WPbS2Se2 (P3m1)

This crystal was modelled from WSnS2Se2 (P3m1; itself made from SnS2 by substitution) by replacing Sn by Pb.

How was it computed?
VASP relaxed the cell in rev-vdW-DF2, with PBE PAW potentials (S, Se, W_sv, Pb_d), a 450 eV cutoff, Gaussian smearing of 0.1 eV.

Computing times, on virtual CPUs of a shared server
Method | k-points | One run
rev-vdW-DF2 (VASP) | 13×13×3 | 3 min on 1 CPU
r2SCAN+rVV10 (VASP) | 13×13×3 | 12 min on 1 CPU
One run is the wall time to compute the 6-atom cell from scratch, at fixed geometry with those k-points, plus any analysis of its bands, orbitals and charges, which differs between methods.

A machine-learned potential finds that this structure, once disturbed, distorts and gains at least 91 meV per atom. The density of states is a broadened average over interpolated bands, and can be 20% or more from the value at the Fermi level itself. The formation energy's elemental references include the S8 molecule.

What does the calculation predict?
Formation energy (eV/atom): rev-vdW-DF2 gives −0.125
Volume per atom (Å³): rev-vdW-DF2 gives 22.47
Density of states at E_F (states/eV per atom): rev-vdW-DF2 gives 0.61

It has no band gap in rev-vdW-DF2, and the states at the Fermi level are mainly Se p and W d.

Where are the atoms?
The crystal is trigonal (P3m1). Its primitive cell in extended XYZ format, in Å:
6
Lattice="3.5571 0 0 -1.7785 3.0805 0 0 0 12.3021" pbc="T T T"
S 1.779 1.027 9.458
S 0 2.054 2.984
Se 0 0 0.012
Se 0 0 5.825
Pb 0 2.054 7.78
W 1.779 1.027 1.62